Relaxed structures: RbLuO2

In RbLuO2, every Rb atom was replaced by Na or Cs. Each began in the structure of RbLuO2, and the atoms and the lattice relaxed within its symmetry.

RbLuO2 (P63/mmc), relaxed in r2SCAN+D3(BJ)-ATM:
{"group": "P6_3/mmc", "cell": {"a": 3.39, "c": 12.917}, "sites": [["Lu", "2a", 0, 0, 0], ["O", "4f", "1/3", "2/3", 0.5873], ["Rb", "2c", "1/3", "2/3", 0.25]]}

NaLuO2 (P63/mmc), relaxed in r2SCAN+D3(BJ)-ATM:
{"group": "P6_3/mmc", "cell": {"a": 3.299, "c": 11.12}, "sites": [["Lu", "2a", 0, 0, 0], ["Na", "2c", "1/3", "2/3", 0.25], ["O", "4f", "1/3", "2/3", 0.6044]]}

CsLuO2 (P63/mmc), held on the lattice of RbLuO2, relaxed in r2SCAN:
{"group": "P6_3/mmc", "cell": {"a": 3.399, "c": 12.961}, "sites": [["Cs", "2c", "1/3", "2/3", 0.25], ["Lu", "2a", 0, 0, 0], ["O", "4f", "1/3", "2/3", 0.5836]]}

CsLuO2 (P63/mmc), held on the lattice of RbLuO2, relaxed in r2SCAN+D3(BJ)-ATM:
{"group": "P6_3/mmc", "cell": {"a": 3.39, "c": 12.917}, "sites": [["Cs", "2c", "1/3", "2/3", 0.25], ["Lu", "2a", 0, 0, 0], ["O", "4f", "1/3", "2/3", 0.5838]]}
